Relaxed structures: Ta2Nb4AsP5

One point defect at a time was put into Ta2Nb4AsP5: As-on-P antisite (site 2 of 5); Nb vacancy (site 4 of 4); As interstitial. The perfect cell has 36 atoms. Its lattice was held, and the atoms relaxed.

Ta2Nb4AsP5 (Cm), relaxed in r2SCAN (VASP):
{"group": "Cm", "cell": {"a": 11.96, "b": 3.343, "c": 10.093, "beta": 106.31}, "sites": [["As", "2a", 0.4185, 0.5, 0.9727], ["Nb", "2a", 0.0021, 0.5, 0.1729], ["Nb", "2a", 0.2482, 0.5, 0.7457], ["Nb", "2a", 0.2501, 0.5, 0.4177], ["Nb", "2a", 0.4994, 0, 0.4993], ["P", "2a", 0.1661, 0, 0.5544], ["P", "2a", 0.1676, 0, 0.2248], ["P", "2a", 0.1681, 0, 0.8889], ["P", "2a", 0.4158, 0.5, 0.3066], ["P", "2a", 0.417, 0.5, 0.6384], ["Ta", "2a", 0.0032, 0.5, 0.8277], ["Ta", "2a", 0.2481, 0.5, 0.0857]]}

Ta2Nb4AsP5 (Cm), relaxed in PBEsol (GPAW):
{"group": "Cm", "cell": {"a": 11.813, "b": 3.328, "c": 10.049, "beta": 106.46}, "sites": [["As", "2a", 0.419, 0.5, 0.9728], ["Nb", "2a", 0.0016, 0.5, 0.1735], ["Nb", "2a", 0.2483, 0.5, 0.7454], ["Nb", "2a", 0.2497, 0.5, 0.4177], ["Nb", "2a", 0.4992, 0, 0.4996], ["P", "2a", 0.1663, 0, 0.5544], ["P", "2a", 0.1675, 0, 0.2253], ["P", "2a", 0.169, 0, 0.8884], ["P", "2a", 0.416, 0.5, 0.307], ["P", "2a", 0.417, 0.5, 0.6375], ["Ta", "2a", 0.003, 0.5, 0.8276], ["Ta", "2a", 0.2476, 0.5, 0.0856]]}

A neutral As-on-P antisite (site 2 of 5) in Ta2Nb4AsP5 (Cm), 36-atom cell, relaxed in r2SCAN (VASP):
36
Lattice="-5.9799 5.0138 0.0059 5.9799 5.0138 -0.0059 2.8246 0 -9.69" pbc="T T T"
Ta -0.435 3.347 -8.855
Ta 5.551 5.014 -8.86
Ta -0.435 6.681 -8.855
Nb 2.359 1.671 -8.016
Nb 2.357 5.014 -8.014
Nb 2.359 8.356 -8.016
P 4.191 3.339 -7.524
P -1.788 5.014 -7.505
P 4.191 6.689 -7.524
P 0.952 3.349 -6.726
P 6.934 5.014 -6.726
P 0.952 6.678 -6.726
Nb 4.619 5.014 -5.682
Nb -1.341 3.34 -5.64
Nb -1.341 6.687 -5.64
Nb 1.431 1.697 -4.874
Nb 1.406 5.014 -4.851
Nb 1.431 8.331 -4.874
P 3.251 3.349 -4.322
P -2.73 5.014 -4.319
P 3.251 6.678 -4.322
P 0.037 3.338 -3.501
As 6.013 5.014 -3.513
P 0.037 6.69 -3.501
Nb -2.292 3.342 -2.463
Nb -2.292 6.686 -2.463
Nb 3.65 5.014 -2.447
Ta 0.521 5.014 -1.666
Ta 0.53 1.7 -1.63
Ta 0.53 8.328 -1.63
P 2.327 3.344 -1.069
P -3.659 5.014 -1.075
P 2.327 6.684 -1.069
As -0.907 3.351 -0.26
As 5.082 5.014 -0.272
As -0.907 6.676 -0.26

A neutral As-on-P antisite (site 2 of 5) in Ta2Nb4AsP5 (Cm), 36-atom cell, relaxed in PBEsol (GPAW):
36
Lattice="-5.9064 4.9917 0.0205 5.9064 4.9917 -0.0205 2.8136 0 -9.6468" pbc="T T T"
Ta -0.415 3.333 -8.809
Ta 5.499 4.992 -8.829
Ta -0.415 6.65 -8.809
Nb 2.343 1.665 -7.976
Nb 2.343 4.992 -7.975
Nb 2.343 8.319 -7.976
P 4.155 3.324 -7.49
P -1.753 4.992 -7.456
P 4.155 6.66 -7.49
P 0.957 3.336 -6.69
P 6.866 4.992 -6.704
P 0.957 6.647 -6.69
Nb 4.571 4.992 -5.665
Nb -1.316 3.325 -5.608
Nb -1.316 6.658 -5.608
Nb 1.424 1.689 -4.851
Nb 1.424 8.294 -4.851
Nb 1.399 4.992 -4.828
P 3.225 3.336 -4.307
P -2.685 4.992 -4.291
P 3.225 6.647 -4.307
P 0.047 3.323 -3.491
As 5.953 4.992 -3.515
P 0.047 6.66 -3.491
Nb -2.259 3.327 -2.448
Nb 3.614 4.992 -2.446
Nb -2.259 6.656 -2.448
Ta 0.519 4.992 -1.66
Ta 0.526 1.692 -1.624
Ta 0.526 8.292 -1.624
P 2.312 3.329 -1.072
P -3.602 4.992 -1.065
P 2.312 6.654 -1.072
As -0.891 3.338 -0.255
As 5.026 4.992 -0.28
As -0.891 6.646 -0.255

A neutral Nb vacancy (site 4 of 4) in Ta2Nb4AsP5 (Cm), 36-atom cell, relaxed in r2SCAN (VASP):
35
Lattice="-5.9799 5.0138 0.0059 5.9799 5.0138 -0.0059 2.8246 0 -9.69" pbc="T T T"
Ta -0.407 3.27 -8.827
Ta 5.536 5.014 -8.848
Ta -0.407 6.758 -8.827
Nb 2.354 1.662 -8.017
Nb 2.354 8.366 -8.017
P -1.764 5.014 -7.55
P 4.131 3.322 -7.533
P 4.131 6.706 -7.533
P 0.982 3.362 -6.696
P 6.927 5.014 -6.724
P 0.982 6.666 -6.696
Nb -1.329 3.332 -5.665
Nb 4.641 5.014 -5.664
Nb -1.329 6.695 -5.665
Nb 1.401 1.67 -4.852
Nb 1.401 8.358 -4.852
Nb 1.396 5.014 -4.845
P 3.25 3.359 -4.338
P -2.719 5.014 -4.313
P 3.25 6.668 -4.338
P 0.006 3.334 -3.516
P 6.004 5.014 -3.508
P 0.006 6.693 -3.516
Nb 3.693 5.014 -2.479
Nb -2.286 3.34 -2.449
Nb -2.286 6.688 -2.449
Ta 0.521 1.675 -1.659
Ta 0.513 5.014 -1.698
Ta 0.521 8.352 -1.659
P 2.319 3.361 -1.079
P 2.319 6.667 -1.079
P -3.645 5.014 -1.028
As 5.066 5.014 -0.28
As -0.863 3.399 -0.238
As -0.863 6.628 -0.238

A neutral Nb vacancy (site 4 of 4) in Ta2Nb4AsP5 (Cm), 36-atom cell, relaxed in PBEsol (GPAW):
35
Lattice="-5.9064 4.9917 0.0205 5.9064 4.9917 -0.0205 2.8136 0 -9.6468" pbc="T T T"
Ta -0.39 3.257 -8.782
Ta 5.475 4.992 -8.823
Ta -0.39 6.727 -8.782
Nb 2.334 1.641 -7.98
Nb 2.334 8.342 -7.98
P 4.07 3.324 -7.502
P -1.726 4.992 -7.503
P 4.07 6.659 -7.502
P 1.004 3.361 -6.677
P 6.852 4.992 -6.7
P 1.004 6.622 -6.677
Nb -1.303 3.319 -5.638
Nb 4.59 4.992 -5.643
Nb -1.303 6.664 -5.638
Nb 1.397 1.665 -4.834
Nb 1.392 4.992 -4.819
Nb 1.397 8.319 -4.834
P 3.228 3.336 -4.32
P -2.668 4.992 -4.283
P 3.228 6.647 -4.32
P 0.017 3.318 -3.506
P 5.946 4.992 -3.512
P 0.017 6.665 -3.506
Nb 3.655 4.992 -2.481
Nb -2.249 3.329 -2.427
Nb -2.249 6.654 -2.427
Ta 0.513 1.674 -1.652
Ta 0.515 4.992 -1.697
Ta 0.513 8.31 -1.652
P 2.31 3.342 -1.086
P 2.31 6.641 -1.086
P -3.594 4.992 -1.013
As 5.003 4.992 -0.293
As -0.839 3.404 -0.206
As -0.839 6.58 -0.206

A neutral As interstitial in Ta2Nb4AsP5 (Cm), 36-atom cell, relaxed in r2SCAN (VASP):
37
Lattice="-5.9799 5.0138 0.0059 5.9799 5.0138 -0.0059 2.8246 0 -9.69" pbc="T T T"
P 3.851 3.343 -9.401
Ta -0.515 3.343 -8.857
Ta 5.578 5.02 -8.86
Ta -0.402 6.679 -8.854
Nb 2.352 8.356 -8.053
Nb 2.399 1.728 -8.046
Nb 2.399 4.957 -8.046
P -1.792 5.017 -7.521
P 4.188 6.682 -7.527
P 4.291 3.343 -7.226
P 0.974 3.343 -6.755
P 6.987 5.046 -6.741
P 1.007 6.652 -6.735
Nb -1.313 3.343 -5.694
Nb 4.717 5.078 -5.635
Nb -1.263 6.621 -5.629
Nb 1.47 1.694 -4.885
Nb 1.47 4.991 -4.885
Nb 1.431 8.356 -4.909
P -2.717 4.995 -4.407
P 3.263 6.704 -4.413
P 3.345 3.343 -4.334
P 0.047 3.343 -3.562
P 6.11 5.034 -3.541
P 0.13 6.664 -3.535
Nb -2.333 3.343 -2.578
Nb 3.82 5.149 -2.563
Nb -2.16 6.549 -2.557
Ta 0.532 1.718 -1.696
Ta 0.532 4.967 -1.696
Ta 0.545 8.356 -1.695
As 2.623 3.343 -1.414
P -3.657 5.017 -1.111
P 2.323 6.682 -1.116
As -1.183 3.343 -0.387
As 5.125 5.028 -0.302
As -0.855 6.671 -0.296

A neutral As interstitial in Ta2Nb4AsP5 (Cm), 36-atom cell, relaxed in PBEsol (GPAW):
37
Lattice="-5.9064 4.9917 0.0205 5.9064 4.9917 -0.0205 2.8136 0 -9.6468" pbc="T T T"
P 3.825 3.328 -9.369
Ta -0.501 3.328 -8.803
Ta 5.528 5.008 -8.83
Ta -0.378 6.639 -8.809
Nb 2.382 1.722 -8.011
Nb 2.382 4.933 -8.011
Nb 2.331 8.319 -8.013
P -1.762 4.996 -7.467
P 4.144 6.651 -7.488
P 4.254 3.328 -7.188
P 0.976 3.328 -6.717
P 6.919 5.029 -6.719
P 1.013 6.618 -6.698
Nb -1.289 3.328 -5.662
Nb 4.669 5.06 -5.613
Nb -1.238 6.587 -5.593
Nb 1.466 1.69 -4.863
Nb 1.466 4.965 -4.863
Nb 1.418 8.319 -4.893
P -2.675 4.97 -4.383
P 3.231 6.677 -4.404
P 3.323 3.328 -4.313
P 0.059 3.328 -3.549
P 6.054 5.016 -3.542
P 0.148 6.632 -3.521
Nb -2.298 3.328 -2.569
Nb 3.783 5.136 -2.562
Nb -2.123 6.511 -2.542
Ta 0.534 1.713 -1.688
Ta 0.534 4.943 -1.688
Ta 0.535 8.319 -1.692
As 2.622 3.328 -1.411
P -3.597 4.991 -1.102
P 2.309 6.657 -1.123
As -1.184 3.328 -0.385
As 5.069 5.008 -0.31
As -0.837 6.639 -0.29
